Relaxed structures: PdSnS4

In PdSnS4, every Sn atom was replaced by Si, Ge or Pb. Each began in the structure of PdSnS4, and the atoms and the lattice relaxed within its symmetry.

PdSnS4 (P2/m), relaxed in rev-vdW-DF2 (VASP):
{"group": "P2/m", "cell": {"a": 5.309, "b": 3.646, "c": 6.254, "beta": 90.87}, "sites": [["Pd", "1a", 0, 0, 0], ["S", "2m", 0.2686, 0, 0.318], ["S", "2n", 0.2434, 0.5, 0.856], ["Sn", "1f", 0, 0.5, 0.5]]}

PdSnS4 (P2/m), relaxed in LDA (SIESTA) (doubtful: it relaxed to a cell whose proportions differ from the given one's by over 8%):
{"group": "P2/m", "cell": {"a": 4.865, "b": 3.643, "c": 6.241, "beta": 90.13}, "sites": [["Pd", "1a", 0, 0, 0], ["S", "2m", 0.2906, 0, 0.3143], ["S", "2n", 0.2609, 0.5, 0.8546], ["Sn", "1f", 0, 0.5, 0.5]]}

PdSiS4 (P2/m), relaxed in LDA (SIESTA):
{"group": "P2/m", "cell": {"a": 5.195, "b": 3.367, "c": 5.866, "beta": 91.68}, "sites": [["Pd", "1a", 0, 0, 0], ["S", "2m", 0.2513, 0, 0.3453], ["S", "2n", 0.2458, 0.5, 0.8271], ["Si", "1f", 0, 0.5, 0.5]]}

PdGeS4 (P2/m), relaxed in LDA (SIESTA) (doubtful: it relaxed to a cell whose proportions differ from the given one's by over 8%):
{"group": "P2/m", "cell": {"a": 4.851, "b": 3.508, "c": 6.023, "beta": 90.78}, "sites": [["Ge", "1f", 0, 0.5, 0.5], ["Pd", "1a", 0, 0, 0], ["S", "2m", 0.2777, 0, 0.3308], ["S", "2n", 0.2622, 0.5, 0.8406]]}

PdPbS4 (P2/m), unstable to distortion according to a learned potential, relaxed in LDA (SIESTA):
{"group": "P2/m", "cell": {"a": 4.489, "b": 3.73, "c": 6.648, "beta": 91.07}, "sites": [["Pb", "1f", 0, 0.5, 0.5], ["Pd", "1a", 0, 0, 0], ["S", "2m", 0.3203, 0, 0.2894], ["S", "2n", 0.2852, 0.5, 0.8679]]}

PdPbS4 (P2/m), held on the lattice of PdSnS4, relaxed in rev-vdW-DF2 (VASP):
{"group": "P2/m", "cell": {"a": 5.308, "b": 3.646, "c": 6.254, "beta": 90.86}, "sites": [["Pb", "1f", 0, 0.5, 0.5], ["Pd", "1a", 0, 0, 0], ["S", "2m", 0.2862, 0, 0.3052], ["S", "2n", 0.2513, 0.5, 0.8676]]}

PdPbS4 (P2/m), held on the lattice of PdSnS4, relaxed in LDA (SIESTA) (doubtful: it relaxed to a cell whose proportions differ from the given one's by over 8%):
{"group": "P2/m", "cell": {"a": 4.864, "b": 3.643, "c": 6.241, "beta": 90.13}, "sites": [["Pb", "1f", 0, 0.5, 0.5], ["Pd", "1a", 0, 0, 0], ["S", "2m", 0.3133, 0, 0.2981], ["S", "2n", 0.2756, 0.5, 0.8663]]}
